Relaxed structures: Cu3V2O8

Films of Cu3V2O8 with (001) faces were cut to different thicknesses. Each has the bulk's composition, and bare surfaces. The in-plane lattice was held at the bulk's, and all atoms relaxed.

The (001) surface of Cu3V2O8 (P-1), 6.1 Å film, spin-polarized, relaxed in r2SCAN:
13
Lattice="5.4293 0.0522 0 -1.8793 4.7177 0 0 0 17.6638" pbc="T T F"
O 5.096 0.124 6.505
O 0.847 3.418 6.65
Cu -0.098 1.854 7.012
V 2.379 3.676 7.377
O 3.327 2.231 7.621
O 0.875 1.79 8.741
Cu 2.432 0.784 8.832
O 2.11 4.495 8.923
O -0.341 4.055 10.043
V 0.607 2.61 10.286
Cu 3.083 4.431 10.652
O 2.139 2.868 11.014
O -0.232 1.443 11.159

The (001) surface of Cu3V2O8 (P-1), 6.1 Å film, spin-polarized, relaxed in PBEsol (doubtful):
13
Lattice="5.3094 -0.001 0 -1.8841 4.7401 0 0 0 17.6638" pbc="T T F"
O 0.861 3.197 6.518
O 3.156 4.657 6.541
Cu -0.201 1.739 7.062
V 2.281 3.506 7.377
O 3.287 2.047 7.715
Cu 2.371 0.761 8.832
O 0.939 1.875 8.764
O 1.919 4.387 8.9
O -0.428 4.215 9.949
V 0.578 2.756 10.287
Cu 3.059 4.522 10.602
O -0.298 1.605 11.123
O 1.997 3.065 11.146

The (001) surface of Cu3V2O8 (P-1), 6.1 Å film, spin-polarized, relaxed in HSE06:
13
Lattice="5.7553 0.0548 0 -1.9897 4.6998 0 0 0 17.6638" pbc="T T F"
O 5.594 0.083 6.549
O 1.203 3.365 6.585
Cu 0.364 1.754 6.93
V 2.649 3.697 7.416
O 3.446 2.262 7.78
Cu 2.579 0.782 8.832
O 0.938 1.723 8.755
O 2.23 4.541 8.909
O -0.278 4.003 9.883
V 0.519 2.568 10.248
Cu 2.804 4.51 10.734
O -0.436 1.482 11.115
O 1.965 2.899 11.079

The (001) surface of Cu3V2O8 (P-1), 12.1 Å film, spin-polarized, relaxed in r2SCAN:
26
Lattice="5.4293 0.0522 0 -1.8793 4.7177 0 0 0 23.7192" pbc="T T F"
O 5.218 0.15 6.563
O 0.976 3.468 6.645
Cu 0.051 1.894 6.977
V 2.482 3.714 7.433
O 3.4 2.257 7.656
O 0.918 1.845 8.708
Cu 2.495 0.835 8.801
O 2.172 4.508 8.996
O -0.353 4.164 9.839
V 0.429 2.684 10.179
Cu 2.866 4.529 10.805
O -0.631 1.675 10.966
O 1.875 2.879 11.151
O 3.543 4.191 12.568
O 2.499 0.624 12.754
Cu 2.551 2.541 12.914
V -0.441 4.333 13.541
O 0.342 2.853 13.881
O 3.245 2.561 14.723
Cu 4.802 1.517 14.918
O 0.949 0.455 15.011
O 3.897 0.095 16.063
V 2.936 3.356 16.286
Cu 1.817 0.406 16.743
O -0.987 3.549 17.074
O 2.079 2.202 17.156

The (001) surface of Cu3V2O8 (P-1), 12.1 Å film, spin-polarized, relaxed in PBEsol (doubtful):
26
Lattice="5.3094 -0.001 0 -1.8841 4.7401 0 0 0 23.7192" pbc="T T F"
O 0.868 3.19 6.567
O 3.158 4.606 6.584
Cu -0.162 1.693 7.02
V 2.303 3.449 7.428
O 3.301 1.989 7.713
O 0.916 1.78 8.728
Cu 2.386 0.69 8.824
O 1.95 4.294 8.994
O -0.53 4.135 9.79
V 0.343 2.643 10.175
Cu 2.944 4.365 10.659
O 4.578 1.613 10.874
O 1.656 2.913 11.273
O 3.574 4.109 12.446
O 2.536 0.669 12.845
Cu 2.285 2.658 13.061
V -0.423 4.381 13.544
O 0.45 2.889 13.929
O 3.279 2.729 14.725
Cu -0.582 1.593 14.895
O 0.888 0.503 14.991
O 3.813 0.293 16.006
V 2.926 3.573 16.291
Cu 1.966 0.591 16.699
O 2.072 2.417 17.136
O -0.948 3.833 17.152

The (001) surface of Cu3V2O8 (P-1), 18.2 Å film, spin-polarized, relaxed in r2SCAN:
39
Lattice="5.4293 0.0522 0 -1.8793 4.7177 0 0 0 29.7746" pbc="T T F"
O 5.307 0.21 6.559
O 1.066 3.526 6.647
Cu 0.137 1.954 6.976
V 2.573 3.775 7.433
O 3.489 2.316 7.657
O 1.002 1.899 8.708
Cu 2.584 0.894 8.798
O 2.266 4.572 8.995
O -0.26 4.222 9.837
V 0.517 2.741 10.176
Cu 2.953 4.593 10.81
O -0.542 1.735 10.973
O 1.975 2.932 11.131
O 3.608 4.258 12.59
O 2.542 0.677 12.783
Cu 2.634 2.589 12.889
V -0.383 4.384 13.585
O 0.402 2.898 13.887
O 3.293 2.612 14.693
Cu -0.565 1.516 14.887
O 1.007 0.471 15.081
O 3.898 0.186 15.888
V 2.803 3.417 16.189
Cu 1.666 0.495 16.885
O 1.758 2.407 16.992
O -1.188 3.543 17.184
O 2.325 0.152 18.644
O 4.842 1.349 18.801
Cu -0.532 3.208 18.964
V 3.783 0.343 19.599
O 2.681 3.58 19.937
O 0.154 3.23 20.78
Cu 1.716 2.189 20.976
O 3.298 1.185 21.067
O 0.811 0.767 22.118
V -0.152 4.026 22.341
Cu 4.163 1.13 22.799
O 1.355 4.275 23.128
O -1.007 2.874 23.216

The (001) surface of Cu3V2O8 (P-1), 18.2 Å film, spin-polarized, relaxed in PBEsol (doubtful):
39
Lattice="5.3094 -0.001 0 -1.8841 4.7401 0 0 0 29.7746" pbc="T T F"
O 0.866 3.172 6.573
O 3.159 4.583 6.578
Cu -0.168 1.672 7.012
V 2.306 3.429 7.427
O 3.298 1.965 7.711
O 0.91 1.741 8.72
Cu 2.388 0.659 8.822
O 1.96 4.271 8.995
O -0.512 4.101 9.806
V 0.359 2.606 10.17
Cu 2.948 4.352 10.677
O 4.596 1.583 10.891
O 1.703 2.853 11.236
O 3.548 4.097 12.495
O 2.509 0.605 12.863
Cu 2.335 2.572 13.001
V -0.426 4.307 13.586
O 0.45 2.818 13.907
O 3.256 2.643 14.689
Cu -0.567 1.523 14.887
O 0.919 0.401 15.086
O 3.725 0.226 15.868
V 2.717 3.477 16.188
Cu 1.84 0.472 16.774
O 1.666 2.439 16.912
O -1.257 3.687 17.28
O 2.472 0.192 18.538
O -0.421 1.461 18.883
Cu -0.657 3.432 19.098
V 3.817 0.438 19.605
O 2.803 3.683 19.969
O 0.331 3.513 20.779
Cu 1.787 2.385 20.953
O 3.265 1.303 21.054
O 0.877 1.079 22.063
V -0.015 4.355 22.347
Cu 4.343 1.372 22.763
O -0.868 3.201 23.196
O 1.425 4.612 23.201
